Tetragonal Zr8MgAl from first principles

Zr8MgAl was modelled from Zr4Al (I4/m) by replacing 50% of the Al by In in an ordered pattern, then replacing In by Mg.

r2SCAN: meta-GGA DFT (our DFT code), gave the structure
HSE06: hybrid DFT (our DFT code), relaxed for itself
PBEsol: plane-wave DFT (our DFT code), relaxed for itself
PET-OMat-S: machine-learned potential, relaxed for itself

Computing times, on virtual CPUs of a shared AMD EPYC server
Method | k-points | One run
r2SCAN (our DFT code) | 8×5×5 | 55 s on 1 CPU
PBEsol (our DFT code) | 8×5×5 | 44 s on 1 CPU
TM (VASP) | 8×5×5 | not given
HSE06 (our DFT code) | 8×5×5 | 40 s on 8 CPUs
PET-OMat-S | n/a | under 1 s on 1 CPU
One run is the wall time to compute the 10-atom cell from scratch, at fixed geometry with those k-points, plus any analysis of its bands, orbitals and charges, which differs between methods.

HSE06 tends to make a metal's bands too wide and its moments too large, so a GGA is often nearer to measurement. The density of states is a broadened average over interpolated bands, and can be 20% or more from the value at the Fermi level itself.

The crystal is tetragonal (P4/m). Its primitive cell in fractional coordinates:
a, b, c = 4.258, 7.239, 7.239 Å; α, β, γ = 90°, 90°, 90°
Mg 0 0 0
Al 0.5 0.5 0.5
Zr 0 0.6022 0.7857
Zr 0.5 0.1106 0.3158
Zr 0.5 0.8894 0.6842
Zr 0 0.3978 0.2143
Zr 0 0.7857 0.3978
Zr 0.5 0.3158 0.8894
Zr 0.5 0.6842 0.1106
Zr 0 0.2143 0.6022

At 0 K, r2SCAN finds no imaginary vibration at the zone centre.

Property | r2SCAN | HSE06 | PBEsol | PET-OMat-S
Formation energy (eV/atom) | −0.086 | −0.059 | −0.089 | −0.082
Volume per atom (Å³) | 22.31 | 22.30 | 21.48 | 22.30
Bulk modulus (GPa) | n/a | 87 | 91 | 78
Density of states at E_F (states/eV per atom) | 0.95 | 0.77 | 1.01 | n/a
Shear modulus (GPa) | n/a | 39 | 39 | 35
Debye temperature from elasticity (K) | n/a | 308 | 305 | 289
Highest phonon at Γ (cm⁻¹) | 273 | 266 | 276 | 264

It has no band gap in r2SCAN, and the states at the Fermi level are mainly Zr d. It has none in HSE06 either.